Trigonal As2PTe3 from first principles

As2PTe3 was modelled from Bi2SbTe3 (P-3m1) by replacing Bi by As, then replacing Sb by P.

How was it computed?
Structure relaxed by r2SCAN+rVV10 in the program VASP. Relaxed separately: rev-vdW-DF2 (VASP).

Computing times, on virtual CPUs of a shared Intel Xeon server
Method | k-points | One run
r2SCAN+rVV10 (VASP) | 9×9×2 | 6.9 min on 16 CPUs
rev-vdW-DF2 (VASP) | 9×9×2 | 3.3 min on 8 CPUs
MS0 (VASP) | 9×9×2 | 5.6 min on 2 CPUs
MS2 (VASP) | 9×9×2 | 27 min on 2 CPUs
HSE06 (VASP) | 5×5×1 | 7.3 min on 8 CPUs
One run is the wall time to compute the 12-atom cell from scratch, at fixed geometry with those k-points, plus any analysis of its bands, orbitals and charges, which differs between methods.

A machine-learned potential finds that this structure, once disturbed, distorts and gains at least 14 meV per atom. The formation energy's elemental references include orthorhombic P. The density of states is a broadened average over interpolated bands, and can be 20% or more from the value at the Fermi level itself.

Where are the atoms?
{"space_group": "P-3m1 (No. 164)", "abc_angstrom": [3.971, 3.971, 22.517], "angles": [90, 90, 120], "sites": [["P", "2d", 0.6667, 0.3333, 0.4776], ["Te", "2c", 0, 0, 0.3833], ["Te", "2d", 0.3333, 0.6667, 0.0701], ["Te", "2d", 0.6667, 0.3333, 0.2261], ["As", "2c", 0, 0, 0.1426], ["As", "2d", 0.3333, 0.6667, 0.3112]]}

What is known of its stability?
In r2SCAN+rVV10 it is unstable against its elements.

What does the calculation predict?
Method | Formation energy (eV/atom) | Volume per atom (Å³) | Density of states within 0.4 eV of E_F (states/eV per atom)
r2SCAN+rVV10 | 0.106 | 25.63 | 0.19
rev-vdW-DF2 | 0.065 | 25.70 | 0.22

It has no band gap in r2SCAN+rVV10, and the states at the Fermi level are mainly Te p, As p and P p.